Magnetic moments of Sr2ScVO6 (P21/c)

The starting structure is that of Sr2ScSbO6 (P21/c), with Sb replaced by V.

VASP relaxed the atoms and the lattice in PBE+U, with PBE PAW potentials (O, Sc_sv, V_pv, Sr_sv), a 520 eV cutoff, Gaussian smearing of 0.05 eV, U = 3.25 eV on V d and 5×4×3 k-points along the computed cell's own vectors. r2SCAN was run once at that geometry, with no U, from the same starting spins. The spins are collinear and spin–orbit coupling is left out, so no moment has an orbital part. An atom's moment is the part within a sphere round it, so the atoms' moments needn't add up to the cell's.

Computing times, on virtual CPUs of a shared Intel Xeon server
Method | k-points | Work | Runs | Total CPU time
PBE+U (VASP) | 5×4×3 | 1 cell of 20 atoms, relaxed | 5 | 2 h
r2SCAN (VASP) | 5×4×3 | 1 cell of 20 atoms, fixed geometry | 1 | 62 min
A total includes any relaxation, mostly from another method's geometry, and further runs for band edges, spin states, other properties or references, whose cells and meshes can differ.

The PBE+U formation energy is against the pure elements, each relaxed by the same method but with no U on V. It includes the fitted corrections of Wang et al. (2021) that the Materials Project uses: −0.687 eV for each O and −1.700 eV for each V. In a test on known compounds, such values lay typically 0.05 eV per atom from measured enthalpies, and over 0.18 in one case of ten. It doesn't show whether the crystal is stable against other compounds.

The crystal is monoclinic (P21/c). Its 20-atom cell in JSON:
{"lattice_angstrom": [[5.6495, 0.0, 0.0024], [0.0, 5.6235, 0.0], [-5.6363, 0.0, 7.937]], "species": ["O", "O", "O", "O", "O", "O", "O", "O", "O", "O", "O", "O", "Sc", "Sc", "V", "V", "Sr", "Sr", "Sr", "Sr"], "fractional": [[0.2212, 0.2309, 0.4759], [0.2212, 0.2691, 0.9759], [0.7788, 0.7691, 0.5241], [0.7788, 0.7309, 0.0241], [0.7946, 0.253, 0.0242], [0.7946, 0.247, 0.5242], [0.2054, 0.747, 0.9758], [0.2054, 0.753, 0.4758], [0.7157, 0.002, 0.2622], [0.7157, 0.498, 0.7622], [0.2843, 0.998, 0.7378], [0.2843, 0.502, 0.2378], [0.5, 0.5, 0.5], [0.5, 0.0, 0.0], [0.0, 0.0, 0.5], [0.0, 0.5, 0.0], [0.7529, 0.4945, 0.2505], [0.7529, 0.0055, 0.7505], [0.2471, 0.5055, 0.7495], [0.2471, 0.9945, 0.2495]]}

Spin moments in μB, in the same order of atoms:
PBE+U: 0.00 0.00 0.00 0.00 0.00 0.00 0.00 0.00 0.00 0.00 0.00 0.00 0.00 0.00 0.00 0.00 0.00 0.00 0.00 0.00
r2SCAN: 0.00 0.00 0.00 0.00 0.00 0.00 0.00 0.00 0.00 0.00 0.00 0.00 0.00 0.00 0.00 0.00 0.00 0.00 0.00 0.00

Net spin moment of the 20-atom cell: PBE+U gives 0.00 μB, r2SCAN gives 0.00 μB
Formation energy: PBE+U gives −3.233 eV/atom
Volume: PBE+U gives 12.61 Å³ per atom

In PBE+U the state given has no atom with a moment of 0.1 μB or more, and a gap at the computed k-points. Its spins started with sizes of 3 μB on V. The crystal was first relaxed from a start with parallel spins, and one other pattern of signs was then tried at that geometry. That ended with much the same moments as the first. An order that wasn't tried may lie lower. The relaxation kept the symmetry of the atoms and their starting spins. Any distortions of under 0.02 Å were then averaged out.